Relaxed structures from a DFT study of C on Cd's site in CdSe (P63mc)

They can include metastable forms and reference structures, such as a clean host or a free molecule. Learned potentials proposed many of the starting structures, and made any amorphous part.

A periodic cell (CCd23Se24, charge +2), relaxed in r2SCAN+rVV10:
48
Lattice="8.6326 0 -7.0431 -4.3163 7.476 -7.0431 4.3163 7.476 7.0431" pbc="T T T"
Se 6.442 8.654 -8.002
Se 2.082 8.752 -7.998
Se 4.238 4.978 -7.936
Se 6.94 1.534 -7.691
Cd 6.404 6.143 -7.059
Cd 6.529 13.669 -7.054
C 8.615 2.486 -7.03
Cd 2.088 6.258 -7.03
Cd 4.291 9.944 -7.045
Cd 8.602 9.888 -7.027
Cd 4.349 2.569 -6.922
Se 8.656 2.511 -4.96
Se 2.127 6.232 -4.366
Se 6.476 6.261 -4.433
Se 8.697 9.947 -4.364
Se 0.038 9.992 -4.43
Se 4.333 9.982 -4.395
Se 6.49 13.71 -4.43
Se 4.277 2.505 -4.295
Se -2.108 6.194 -4.3
Cd 6.484 1.25 -3.627
Cd 8.635 5.024 -3.628
Cd -2.103 8.728 -3.63
Cd 2.062 1.296 -3.454
Cd 0.057 4.876 -3.47
Cd 4.323 5.037 -3.535
Cd 2.181 8.724 -3.507
Cd 6.508 8.754 -3.514
Cd 8.629 12.445 -3.541
Cd 0.069 12.473 -3.534
Cd 4.33 12.476 -3.506
Se 8.663 4.981 -0.958
Se 4.347 5.016 -0.889
Se 2.1 8.581 -0.862
Se 6.565 8.747 -0.866
Se -0.004 12.392 -0.888
Se 4.223 12.516 -0.861
Se 1.649 1.483 -0.656
Se 0.001 4.427 -0.666
Cd 4.281 9.939 -0.142
Cd 4.241 2.554 -0.011
Cd 6.52 6.248 0.016
Cd 2.187 6.099 0.119
Cd 2.035 13.684 0.115
Se 4.336 9.975 2.528
Se 2.203 6.282 2.748
Se 6.512 6.3 2.68
Cd 2.271 8.811 3.585

A periodic cell (CCd23Se24), relaxed in r2SCAN+rVV10:
48
Lattice="8.6326 0 -7.0431 -4.3163 7.476 -7.0431 4.3163 7.476 7.0431" pbc="T T T"
Cd 4.332 5.004 -10.568
Cd 6.439 8.76 -10.551
Se 4.291 4.965 -7.91
Se 2.076 8.748 -7.905
Se 6.473 8.652 -7.895
Cd 6.524 6.1 -7.056
Cd 4.391 2.473 -7.009
C 8.599 2.481 -7.035
Cd 2.132 6.24 -7.028
Cd -2.232 6.312 -7.006
Cd 4.304 9.945 -7.037
Cd 8.624 9.94 -7.02
Se 8.659 2.487 -4.589
Se -2.115 6.244 -4.352
Se 2.156 6.232 -4.369
Se 6.511 6.226 -4.404
Se -0.001 9.97 -4.386
Se 4.335 9.981 -4.377
Se 8.682 9.968 -4.362
Se 6.492 13.744 -4.399
Se 4.315 2.473 -4.35
Cd 6.553 1.299 -3.523
Cd 0.025 4.95 -3.457
Cd 8.649 4.921 -3.528
Cd 4.343 4.991 -3.536
Cd 2.168 8.732 -3.507
Cd 6.51 8.727 -3.521
Cd 0.017 12.469 -3.519
Cd 4.339 12.488 -3.512
Cd 2.119 1.293 -3.426
Se 4.316 4.987 -0.879
Se 8.654 4.997 -0.863
Se 2.122 8.628 -0.858
Se 6.514 8.728 -0.866
Se -0.012 12.447 -0.861
Se 4.257 12.501 -0.858
Se 0.007 4.584 -0.788
Se 11.094 8.904 -0.774
Se 1.791 1.439 -0.746
Cd 4.29 9.956 -0.06
Cd 4.179 2.498 0.009
Cd 2.099 6.104 0.033
Cd 6.477 6.231 0.032
Cd 10.818 6.308 -0.011
Se 4.328 9.981 2.594
Se 2.157 6.246 2.685
Se 6.484 6.279 2.689
Cd 2.223 8.744 3.594

A periodic cell (CCd23Se24, charge +1, atomic moments summing to 0.6 μB), relaxed in r2SCAN+rVV10:
48
Lattice="8.6326 0 -7.0431 -4.3163 7.476 -7.0431 4.3163 7.476 7.0431" pbc="T T T"
Cd 4.323 4.99 -10.57
Cd 6.443 8.764 -10.599
Se 4.265 4.969 -7.916
Se 6.449 8.644 -7.935
Se 2.072 8.755 -7.934
Cd 4.385 2.519 -6.959
Cd 6.469 6.107 -7.042
Cd -2.269 6.266 -6.956
Cd 2.111 6.25 -7.019
Cd 4.293 9.945 -7.02
Cd 8.604 9.91 -7.015
Se 8.657 2.501 -4.78
Se 2.145 6.232 -4.357
Se 6.507 6.234 -4.404
Se 0.003 9.975 -4.39
Se 4.335 9.984 -4.365
Se 8.691 9.959 -4.353
Se 6.493 13.744 -4.397
Se 4.314 2.482 -4.314
Se -2.113 6.231 -4.316
Cd 6.561 1.299 -3.556
Cd 8.645 4.93 -3.56
Cd 2.098 1.299 -3.452
Cd 0.037 4.916 -3.466
Cd 4.338 5.009 -3.534
Cd 2.169 8.73 -3.499
Cd 6.512 8.734 -3.511
Cd 0.035 12.47 -3.523
Cd 4.339 12.489 -3.499
Se 4.33 4.999 -0.879
Se 8.669 4.993 -0.892
Se 2.105 8.6 -0.851
Se 6.548 8.736 -0.858
Se -0.013 12.418 -0.869
Se 4.234 12.516 -0.85
Se 1.698 1.475 -0.704
Se 0 4.479 -0.728
Se 11.204 8.97 -0.711
Cd 4.287 9.947 -0.103
C -0.022 2.482 -0.034
Cd 4.197 2.529 0.018
Cd 6.498 6.236 0.031
Cd 10.843 6.266 0.008
Cd 2.139 6.092 0.083
Se 4.334 9.98 2.56
Se 2.168 6.258 2.724
Se 6.494 6.287 2.693
Cd 2.253 8.774 3.585

A periodic cell (CCd23Se24, charge +2), relaxed in r2SCAN+rVV10:
48
Lattice="8.6326 0 -7.0431 -4.3163 7.476 -7.0431 4.3163 7.476 7.0431" pbc="T T T"
Cd 1.634 8.406 -10.454
Se 6.389 8.715 -8.081
Se 4.176 4.864 -7.916
Se 2.064 8.636 -7.906
Cd 4.256 9.975 -7.122
Cd 8.512 9.964 -7.067
Cd 2.036 6.119 -6.991
Cd 6.066 6.356 -7.007
Se 9.013 2.643 -5.069
Se 6.491 6.277 -4.457
Se 4.287 9.97 -4.483
Se 6.473 13.641 -4.528
Se 4.227 2.549 -4.419
Se 2.147 6.197 -4.351
Se 8.589 9.987 -4.437
Se 0.087 10.062 -4.397
Se -2.068 6.132 -4.202
Cd 8.692 5.061 -3.729
Cd -1.996 8.683 -3.682
Cd 2.01 1.404 -3.578
Cd 4.32 12.431 -3.554
Cd 0.144 4.777 -3.47
Cd 4.371 5.029 -3.528
Cd 2.187 8.706 -3.538
Cd 6.449 8.781 -3.53
Cd 8.593 12.45 -3.501
Cd 0.097 12.546 -3.463
Cd 10.605 8.729 -3.292
Se 8.532 4.926 -1.079
Se 4.351 5.006 -0.898
Se 2.013 8.673 -0.91
Se 6.343 8.728 -0.897
Se 4.153 12.499 -0.895
Se -0.113 12.488 -0.84
Se 1.838 1.558 -0.688
Se 10.898 8.819 -0.736
Se 0.231 4.478 -0.648
Cd 10.599 6.318 -0.177
Cd 8.609 9.78 -0.067
Cd 4.17 9.969 -0.051
Cd 4.346 2.571 0.032
Cd 6.501 6.258 0.016
Cd 2.29 6.272 0.077
C 0.84 2.913 0.194
Cd 2.01 13.516 0.239
Se 4.109 9.887 2.602
Se 2.251 6.303 2.682
Se 6.533 6.352 2.685

A periodic cell (CCd23Se24, charge +1, atomic moments summing to 0.5 μB), relaxed in r2SCAN+rVV10:
48
Lattice="8.6326 0 -7.0431 -4.3163 7.476 -7.0431 4.3163 7.476 7.0431" pbc="T T T"
Cd 4.272 5.041 -10.567
Se 2.23 8.745 -8.06
Se 6.489 8.733 -7.981
Se 4.239 5.029 -7.93
Se 6.741 1.675 -7.662
Cd 6.399 6.237 -7.065
Cd -2.065 6.304 -7.108
Cd 4.318 10.034 -7.087
Cd 4.228 2.574 -6.985
Cd 2.086 6.28 -7.036
Cd 8.653 9.953 -6.996
Cd 6.583 13.717 -7.039
C 7.872 2.973 -6.8
Se 8.539 2.629 -5.042
Se 0.1 10.049 -4.524
Se 4.272 2.551 -4.363
Se -2.124 6.152 -4.405
Se 2.052 6.249 -4.356
Se 6.401 6.294 -4.429
Se 4.362 9.994 -4.443
Se 6.464 13.795 -4.426
Se 8.713 9.998 -4.339
Cd 6.527 1.389 -3.689
Cd 8.553 5.011 -3.663
Cd -0.019 4.803 -3.537
Cd 4.252 5.051 -3.508
Cd -1.724 8.548 -3.519
Cd 2.206 8.763 -3.526
Cd 6.519 8.775 -3.527
Cd 0.033 12.488 -3.493
Cd 4.333 12.479 -3.524
Cd 2.282 1.138 -3.32
Se 8.72 5.051 -0.994
Se 4.3 4.933 -0.864
Se 2.082 8.556 -0.868
Se 6.512 8.677 -0.892
Se 0.071 12.448 -0.85
Se 4.326 12.367 -0.88
Se 1.977 1.303 -0.762
Se -0.171 4.565 -0.669
Cd 4.267 2.347 -0.181
Cd 6.496 6.167 -0.037
Cd 4.27 9.843 -0.048
Cd 2.204 6.102 0.184
Se 6.499 6.22 2.607
Se 4.483 9.856 2.6
Se 2.153 6.323 2.806
Cd 2.301 8.883 3.609

A periodic cell (CCd23Se24, charge +1, atomic moments summing to 0.6 μB), relaxed in r2SCAN+rVV10:
48
Lattice="8.6326 0 -7.0431 -4.3163 7.476 -7.0431 4.3163 7.476 7.0431" pbc="T T T"
Cd 6.341 8.798 -10.461
Cd 2.319 8.818 -10.448
Se 4.25 4.968 -7.956
Se 6.446 8.55 -7.825
Se 2.008 8.752 -7.819
Cd 4.343 2.555 -6.951
Cd 6.446 6.01 -6.978
Cd 2.083 6.219 -7.027
Cd 4.287 9.924 -6.999
Cd 8.598 9.87 -7.023
Cd 6.605 13.752 -6.963
Se 8.646 2.491 -4.539
Se 2.157 6.195 -4.376
Se 6.558 6.17 -4.363
Se -0.063 9.933 -4.352
Se 8.682 9.963 -4.376
Se 4.363 2.432 -4.332
Se -2.116 6.288 -4.341
Se 4.334 9.968 -4.341
Se 6.503 13.794 -4.348
Cd 0.003 4.898 -3.598
Cd 4.349 4.966 -3.574
Cd 2.143 8.71 -3.553
Cd 6.521 8.688 -3.554
Cd 8.656 12.473 -3.579
Cd 4.348 12.494 -3.541
Cd 8.656 4.813 -3.403
Se 1.637 1.482 -0.862
Se -0.016 4.386 -0.891
Se 4.338 4.98 -0.905
Se 2.076 8.548 -0.893
Se 6.575 8.712 -0.894
Se 11.25 8.991 -0.882
Se -0.032 12.375 -0.904
Se 4.202 12.514 -0.882
Se 8.725 5.02 -0.764
C -0.032 2.462 -0.644
Cd 4.273 9.913 -0.218
Cd 6.499 6.225 0.032
Cd 4.127 2.554 0.072
Cd 2.163 6.059 0.075
Cd 2.007 13.68 0.082
Se 4.334 9.958 2.438
Se 2.102 6.214 2.698
Se 6.471 6.256 2.681
Cd 4.31 4.979 3.471
Cd 2.253 8.741 3.454
Cd 6.423 8.77 3.481

A periodic cell (CCd23Se24, charge +2), relaxed in r2SCAN+rVV10:
48
Lattice="8.6326 0 -7.0431 -4.3163 7.476 -7.0431 4.3163 7.476 7.0431" pbc="T T T"
Cd 2.339 8.806 -10.486
Cd 6.35 8.811 -10.473
Se 4.212 4.975 -7.959
Se 2.031 8.738 -7.857
Se 6.442 8.59 -7.843
Cd 6.34 6.087 -6.965
Cd 2.079 6.241 -6.997
Cd 4.276 9.916 -6.994
Cd 8.592 9.859 -6.985
Cd 6.569 13.6 -6.963
Cd 4.222 2.603 -6.912
Se 8.658 2.504 -4.554
Se 2.161 6.22 -4.352
Se 6.551 6.188 -4.367
Se -0.056 9.928 -4.364
Se 6.493 13.786 -4.366
Se 4.375 2.455 -4.313
Se -2.133 6.286 -4.322
Se 4.328 9.965 -4.344
Se 8.671 9.966 -4.342
Cd 0.008 4.919 -3.648
Cd 4.352 4.991 -3.568
Cd 0.018 12.435 -3.567
Cd 8.639 12.48 -3.573
Cd 2.146 8.73 -3.534
Cd 6.501 8.698 -3.542
Cd 4.362 12.476 -3.53
Cd 8.639 4.826 -3.432
Se 4.364 4.991 -0.913
Se 2.073 8.572 -0.881
Se 6.536 8.701 -0.884
Se -0.021 12.341 -0.909
Se 4.238 12.497 -0.878
Se 1.613 1.492 -0.847
Se -0.013 4.358 -0.844
Se 8.675 4.985 -0.799
Se 11.29 8.998 -0.846
C -0.022 2.455 -0.747
Cd 4.263 9.917 -0.217
Cd 4.236 2.589 0.076
Cd 2.266 6.123 0.113
Cd 6.506 6.227 0.055
Cd 2.03 13.562 0.113
Se 4.335 9.969 2.46
Se 2.125 6.195 2.724
Se 6.487 6.242 2.699
Cd 2.249 8.731 3.372
Cd 6.441 8.762 3.385

A periodic cell (CCd23Se24), relaxed in r2SCAN+rVV10:
48
Lattice="8.6326 0 -7.0431 -4.3163 7.476 -7.0431 4.3163 7.476 7.0431" pbc="T T T"
Cd 4.342 5.005 -10.604
Cd 6.389 8.749 -10.46
Cd 2.262 8.791 -10.461
Se 4.279 4.95 -7.941
Se 6.46 8.587 -7.825
Se 2.032 8.739 -7.825
Cd -2.277 6.331 -7.054
Cd 4.444 2.466 -7.049
Cd 6.519 6.012 -7.029
Cd 2.109 6.201 -7.033
Cd 4.292 9.928 -7.003
Cd 8.616 9.922 -7.037
Se 8.651 2.478 -4.467
Se 4.355 2.437 -4.395
Se 2.164 6.205 -4.383
Se 6.538 6.178 -4.386
Se -2.126 6.266 -4.401
Se -0.052 9.937 -4.368
Se 8.672 9.968 -4.388
Se 6.497 13.775 -4.38
Se 4.331 9.964 -4.347
Cd -0.001 4.924 -3.569
Cd 4.348 4.947 -3.567
Cd 2.133 1.275 -3.538
Cd 2.14 8.714 -3.539
Cd 6.517 8.69 -3.546
Cd 4.343 12.493 -3.542
Cd 8.656 4.866 -3.423
Se 1.735 1.456 -0.864
Se -0.026 4.48 -0.9
Se 4.314 4.952 -0.907
Se 2.088 8.569 -0.887
Se 6.547 8.715 -0.893
Se 11.165 8.932 -0.896
Se -0.033 12.428 -0.893
Se 4.223 12.5 -0.886
Se 8.698 5.006 -0.781
Cd 4.273 9.922 -0.159
C -0.05 2.477 -0.114
Cd 4.102 2.485 0.036
Cd 2.071 6.022 -0.013
Cd 6.468 6.216 0.003
Cd 10.871 6.359 0.021
Se 4.334 9.957 2.49
Se 2.114 6.203 2.636
Se 6.462 6.241 2.656
Cd 4.298 4.978 3.488
Cd 2.23 8.716 3.469

A periodic cell (CCd47Se48, charge +2), relaxed in r2SCAN+rVV10:
96
Lattice="0 0 14.0861 12.9489 7.476 0 0 14.9521 0" pbc="T T T"
Cd 4.244 2.602 0.049
Cd 2.218 6.103 0.047
Cd 6.508 6.244 0.033
Cd 6.428 13.723 0.034
Cd 12.945 17.385 0.031
Cd 8.698 10.078 0.052
Cd 10.716 13.58 0.052
Cd 2.015 13.694 0.053
Cd 10.92 21.169 0.056
Se 0.001 2.491 2.054
Se 4.319 9.969 2.644
Se 8.638 17.44 2.64
Se 4.328 2.52 2.664
Se 2.193 6.221 2.664
Se 6.475 6.227 2.678
Se 0.002 9.968 2.676
Se 8.623 9.999 2.668
Se 2.137 13.68 2.667
Se 6.476 13.705 2.678
Se 10.759 13.697 2.664
Se 10.812 21.154 2.67
Cd 0.003 5.001 3.377
Cd 10.78 8.714 3.373
Cd 2.171 16.19 3.376
Cd 4.337 4.993 3.624
Cd 2.166 8.736 3.562
Cd 6.461 8.717 3.565
Cd 0.002 12.435 3.628
Cd 4.328 12.449 3.566
Cd 8.614 12.473 3.628
Cd 6.494 16.196 3.564
Cd 10.79 16.211 3.565
Cd 8.622 19.918 3.565
Se 2.128 1.254 6.034
Se 10.812 8.725 6.032
Se 12.943 12.427 6.035
Se 2.163 8.692 6.208
Se 6.488 8.737 6.21
Se 4.283 12.457 6.211
Se 6.451 16.209 6.21
Se 10.774 16.168 6.211
Se 8.654 19.93 6.21
Se 4.309 4.973 6.258
Se 8.632 12.45 6.261
Se 12.943 19.933 6.261
Cd 12.941 9.962 6.935
Cd 4.257 2.457 7.074
Cd 2.104 6.191 7.068
Cd 6.495 6.237 7.063
Cd 10.788 6.281 7.076
Cd 8.685 9.932 7.071
Cd 4.311 9.96 7.094
Cd 6.443 13.709 7.065
Cd 10.835 13.669 7.074
Cd 2.147 13.76 7.072
Cd 8.623 17.435 7.093
Cd 12.943 17.407 7.065
Se 0.001 2.487 9.579
Se 2.094 6.198 9.744
Se 6.492 6.239 9.712
Se 10.785 6.302 9.749
Se 0.002 9.947 9.714
Se 8.697 9.918 9.746
Se 4.316 9.966 9.748
Se 6.463 13.713 9.714
Se 10.858 13.674 9.747
Se 2.167 13.777 9.747
Se 4.258 17.398 9.747
Se 8.635 17.441 9.748
Cd 4.316 4.981 10.467
Cd 0.003 12.461 10.47
Cd 8.638 12.451 10.469
Cd 2.062 1.3 10.64
Cd 0.003 4.868 10.631
Cd 8.64 4.989 10.592
Cd 2.157 8.708 10.598
Cd 6.486 8.725 10.598
Cd 10.892 8.777 10.649
Cd 4.312 12.466 10.595
Cd 6.467 16.2 10.596
Cd 10.796 16.186 10.596
Se 4.364 5.007 13.133
Se 8.575 12.482 13.136
Se 12.943 19.864 13.137
Se 8.713 5.046 13.244
Se 2.143 8.604 13.248
Se 4.225 12.523 13.248
Se 10.802 16.08 13.248
Se 6.369 16.234 13.249
Se 6.574 8.756 13.252
Se 1.67 1.517 13.423
Se 11.274 8.993 13.426
Se 12.943 11.895 13.418
C -0.001 2.486 14.082
Cd 4.315 9.964 14.073
Cd 8.63 17.438 14.066

A periodic cell (CCd47Se48), relaxed in r2SCAN+rVV10:
96
Lattice="0 0 14.0861 12.9489 7.476 0 0 14.9521 0" pbc="T T T"
Cd 4.175 2.498 0.006
Cd 2.089 6.108 0.017
Cd 6.479 6.231 0.017
Cd 4.299 9.96 0.003
Cd 8.742 9.96 0.015
Cd 6.441 13.707 0.018
Cd 2.07 13.802 0.022
Cd 12.932 17.409 0.014
Se 0.013 2.49 2.41
Se 10.809 6.254 2.642
Se 10.813 13.695 2.64
Se 4.304 2.49 2.652
Se 2.156 6.219 2.66
Se 6.483 6.234 2.668
Se 0.008 9.976 2.666
Se 4.325 9.973 2.659
Se 8.657 9.967 2.66
Se 2.163 13.727 2.664
Se 6.487 13.711 2.67
Se 8.642 17.449 2.652
Cd 2.102 1.29 3.497
Cd 0.007 4.907 3.481
Cd 4.325 4.982 3.539
Cd 2.167 8.718 3.535
Cd 6.491 8.733 3.539
Cd 10.868 8.764 3.481
Cd 0.006 12.473 3.539
Cd 4.321 12.47 3.541
Cd 8.652 12.465 3.536
Cd 6.475 16.214 3.533
Cd 10.8 16.188 3.527
Cd 8.659 19.949 3.526
Se 2.142 1.239 6.145
Se 10.777 8.711 6.132
Se 12.937 12.446 6.133
Se 4.303 4.972 6.194
Se 2.148 8.703 6.188
Se 6.466 8.719 6.192
Se 4.292 12.451 6.195
Se 8.621 12.451 6.191
Se 6.454 16.197 6.189
Se 10.775 16.176 6.183
Se 8.632 19.928 6.183
Se 12.935 19.926 6.194
Cd 12.93 9.956 6.999
Cd 4.285 2.477 7.076
Cd 2.131 6.206 7.066
Cd 6.468 6.22 7.059
Cd 10.781 6.237 7.069
Cd 4.301 9.956 7.077
Cd 8.636 9.954 7.066
Cd 2.136 13.712 7.073
Cd 6.456 13.698 7.062
Cd 10.791 13.681 7.068
Cd 8.62 17.433 7.066
Cd 12.932 17.425 7.06
Se 0.004 2.498 9.638
Se 4.292 2.481 9.732
Se 2.138 6.218 9.723
Se 6.486 6.239 9.71
Se 10.799 6.265 9.726
Se 0.008 9.972 9.711
Se 4.322 9.974 9.733
Se 8.669 9.957 9.721
Se 2.165 13.75 9.729
Se 6.478 13.713 9.713
Se 10.826 13.694 9.723
Se 8.639 17.447 9.722
Cd 2.113 1.285 10.649
Cd 0.01 4.937 10.638
Cd 4.324 4.991 10.565
Cd 8.647 4.994 10.597
Cd 2.163 8.715 10.602
Cd 6.494 8.733 10.601
Cd 10.845 8.753 10.642
Cd 0.011 12.471 10.571
Cd 4.316 12.476 10.604
Cd 8.644 12.462 10.567
Cd 6.472 16.208 10.6
Cd 10.803 16.195 10.596
Se 4.314 4.988 13.215
Se 8.676 5.014 13.249
Se 8.6 12.45 13.215
Se 10.782 16.113 13.247
Se 6.391 16.221 13.249
Se 12.936 19.911 13.22
Se 1.818 1.43 13.315
Se 0 4.602 13.301
Se 2.14 8.639 13.252
Se 6.525 8.744 13.253
Se 11.101 8.901 13.308
Se 4.239 12.496 13.255
Cd 10.843 6.327 14.078
C 12.94 9.957 14.064
Cd 10.835 13.572 14.076
Cd 8.617 17.43 14.083

A periodic cell (CCd47Se48, charge +2), relaxed in r2SCAN+rVV10:
96
Lattice="0 0 14.0861 12.9489 7.476 0 0 14.9521 0" pbc="T T T"
Cd 4.474 2.597 0.031
Cd 6.447 13.626 0.015
Cd 12.91 17.451 0.033
Cd 2.354 6.276 0.06
Cd 2.017 13.605 0.102
Cd 10.511 13.729 0.127
C 0.843 2.929 0.191
Se 0.362 2.643 1.972
Se 10.84 21.114 2.544
Se 6.538 6.234 2.625
Se 4.304 9.996 2.602
Se 8.601 10.021 2.566
Se 8.687 17.374 2.606
Se 4.444 17.488 2.643
Se 2.284 6.284 2.669
Se 0.013 9.985 2.671
Se 2.163 13.683 2.695
Se 6.507 13.673 2.656
Se 10.799 13.683 2.698
Cd 0.096 5.055 3.363
Cd 2.328 16.18 3.419
Cd 6.449 8.74 3.469
Cd 8.681 19.864 3.455
Cd 4.417 5.01 3.59
Cd 10.326 8.439 3.611
Cd 2.18 8.791 3.57
Cd 4.358 12.447 3.564
Cd 8.64 12.444 3.626
Cd 6.557 16.15 3.551
Cd 10.837 16.198 3.587
Cd 12.947 19.929 3.618
Se 0.005 4.927 6.017
Se 2.139 1.248 6.054
Se 6.455 8.719 6.117
Se 10.782 8.696 6.142
Se 8.642 19.899 6.107
Se 4.329 4.962 6.213
Se 2.148 8.694 6.199
Se 8.662 12.434 6.244
Se 0.006 12.462 6.237
Se 4.287 12.45 6.201
Se 10.795 16.136 6.219
Se 6.458 16.169 6.184
Cd 0.009 2.482 6.99
Cd 2.125 6.181 7
Cd 6.514 6.231 6.997
Cd 6.469 13.671 7.044
Cd 4.291 17.407 7.037
Cd 8.626 17.423 7.022
Cd 4.311 9.947 7.064
Cd 8.604 9.92 7.057
Cd 10.861 13.637 7.1
Cd 2.158 13.745 7.082
Cd 12.94 17.426 7.058
Cd 10.755 21.154 7.063
Se 6.524 6.243 9.643
Se 12.781 9.85 9.624
Se 4.288 2.478 9.701
Se 2.131 6.183 9.674
Se 8.606 9.931 9.689
Se 4.277 9.952 9.708
Se 6.482 13.662 9.685
Se 8.619 17.39 9.676
Se 12.932 17.444 9.7
Se 10.765 21.146 9.692
Se 10.913 13.616 9.771
Se 2.165 13.802 9.754
Cd 4.365 5.014 10.443
Cd 2.055 1.38 10.513
Cd 2.116 8.687 10.537
Cd 8.665 12.434 10.501
Cd 0.012 12.472 10.518
Cd 4.305 12.451 10.537
Cd 6.457 16.156 10.528
Cd 10.785 16.155 10.518
Cd 0.102 4.778 10.557
Cd 6.443 8.717 10.577
Cd 8.622 19.874 10.562
Cd 10.638 8.612 10.731
Se 4.373 4.998 13.112
Se 2.094 8.694 13.194
Se 6.42 8.744 13.216
Se 8.585 12.37 13.163
Se 4.21 12.536 13.197
Se 6.451 16.124 13.186
Se 10.821 16.108 13.183
Se 8.615 19.884 13.203
Se 12.877 19.927 13.172
Se 10.983 8.822 13.28
Se 1.898 1.624 13.402
Se 0.245 4.499 13.431
Cd 10.722 6.344 13.951
Cd 8.71 9.825 13.978
Cd 4.249 10.01 14.041
Cd 8.64 17.382 14.039
Cd 6.501 6.251 14.069

A periodic cell (CCd47Se48), relaxed in r2SCAN+rVV10:
96
Lattice="0 0 14.0861 12.9489 7.476 0 0 14.9521 0" pbc="T T T"
C 0.006 2.488 0
Cd 4.21 2.491 0.004
Cd 2.105 6.13 0.014
Cd 6.485 6.235 0.031
Cd 10.853 6.326 0.02
Cd -0.001 9.952 0.029
Cd 4.321 9.97 0.008
Cd 8.752 9.966 0.026
Cd 10.839 13.598 0.024
Cd 6.465 13.702 0.035
Cd 2.095 13.795 0.016
Cd 8.634 17.446 0.011
Se 12.944 9.964 2.362
Se 4.299 2.482 2.653
Se 2.14 6.218 2.663
Se 6.456 6.219 2.684
Se 10.78 6.235 2.665
Se 4.301 9.958 2.666
Se 8.634 9.956 2.67
Se 2.136 13.703 2.665
Se 6.469 13.687 2.686
Se 10.784 13.688 2.671
Se 8.62 17.434 2.67
Se 12.935 17.446 2.681
Cd 2.093 1.269 3.457
Cd 10.847 8.752 3.472
Cd 12.94 12.383 3.47
Cd 4.293 12.452 3.547
Cd 6.455 16.186 3.549
Cd 4.292 4.966 3.558
Cd 8.622 4.977 3.551
Cd 2.139 8.71 3.553
Cd 6.465 8.717 3.551
Cd 8.63 12.442 3.571
Cd 10.779 16.182 3.551
Cd 12.927 19.939 3.565
Se 2.148 1.251 6.117
Se 10.794 8.729 6.128
Se 12.941 12.457 6.125
Se 4.302 4.976 6.21
Se 2.157 8.715 6.205
Se 6.477 8.733 6.205
Se 4.297 12.462 6.204
Se 8.635 12.457 6.22
Se 6.464 16.204 6.203
Se 10.782 16.191 6.205
Se 8.637 19.937 6.204
Se 12.942 19.941 6.214
Cd 0.002 2.495 7.004
Cd 4.289 2.476 7.08
Cd 2.131 6.217 7.078
Cd 6.469 6.231 7.064
Cd 10.789 6.259 7.08
Cd 4.314 9.971 7.09
Cd 8.654 9.956 7.087
Cd 2.15 13.737 7.074
Cd 6.466 13.707 7.069
Cd 10.809 13.698 7.086
Cd 8.629 17.445 7.088
Cd 12.945 17.441 7.074
Se 12.944 9.962 9.648
Se 2.11 6.207 9.737
Se 6.46 6.223 9.716
Se 10.771 6.261 9.738
Se 8.656 9.934 9.742
Se 4.308 9.962 9.741
Se 2.141 13.737 9.734
Se 6.462 13.693 9.72
Se 10.812 13.678 9.743
Se 4.272 17.412 9.736
Se 8.622 17.434 9.74
Se 12.936 17.434 9.723
Cd 4.294 4.971 10.568
Cd 8.62 4.982 10.605
Cd 2.141 8.706 10.606
Cd 6.474 8.711 10.61
Cd 8.623 12.443 10.576
Cd 4.291 12.464 10.603
Cd 6.452 16.185 10.606
Cd 10.782 16.176 10.612
Cd 12.93 19.935 10.572
Cd 2.095 1.264 10.672
Cd 10.841 8.743 10.668
Cd 12.938 12.39 10.673
Se 4.323 4.985 13.22
Se 8.623 12.455 13.226
Se 12.944 19.923 13.223
Se 1.851 1.412 13.337
Se 8.683 5.023 13.256
Se 2.151 8.661 13.257
Se 6.539 8.746 13.26
Se 11.098 8.896 13.33
Se 12.944 12.103 13.337
Se 4.261 12.5 13.255
Se 10.795 16.124 13.262
Se 6.421 16.212 13.257

A periodic cell (CCd23Se24, charge +2), relaxed in HSE06:
48
Lattice="8.6326 0 -7.0431 -4.3163 7.476 -7.0431 4.3163 7.476 7.0431" pbc="T T T"
Se 6.436 8.653 -8.005
Se 2.088 8.75 -8.003
Se 4.243 4.985 -7.931
Se 6.946 1.544 -7.686
Cd 6.404 6.148 -7.059
Cd 6.538 13.662 -7.051
C 8.622 2.486 -7.034
Cd 2.086 6.258 -7.031
Cd 4.29 9.948 -7.045
Cd 8.602 9.88 -7.028
Cd 4.34 2.579 -6.919
Se 8.646 2.501 -4.973
Se 2.122 6.225 -4.367
Se 6.476 6.257 -4.437
Se 8.695 9.941 -4.365
Se 0.033 9.989 -4.431
Se 4.331 9.982 -4.396
Se 6.491 13.706 -4.429
Se 4.276 2.508 -4.293
Se -2.113 6.195 -4.298
Cd 6.473 1.242 -3.631
Cd 8.631 5.024 -3.633
Cd -2.103 8.726 -3.629
Cd 2.062 1.293 -3.461
Cd 0.05 4.875 -3.476
Cd 4.32 5.042 -3.531
Cd 2.18 8.718 -3.51
Cd 6.505 8.751 -3.514
Cd 8.626 12.438 -3.536
Cd 0.066 12.469 -3.531
Cd 4.326 12.477 -3.506
Se 8.674 4.985 -0.965
Se 4.344 5.022 -0.882
Se 2.106 8.586 -0.864
Se 6.572 8.745 -0.865
Se 0.002 12.387 -0.883
Se 4.217 12.522 -0.86
Se 1.654 1.496 -0.656
Se 0.009 4.419 -0.663
Cd 4.289 9.942 -0.143
Cd 4.258 2.562 -0.013
Cd 6.526 6.248 0.016
Cd 2.194 6.115 0.123
Cd 2.036 13.68 0.12
Se 4.333 9.973 2.532
Se 6.507 6.297 2.681
Se 2.198 6.283 2.753
Cd 2.267 8.812 3.584
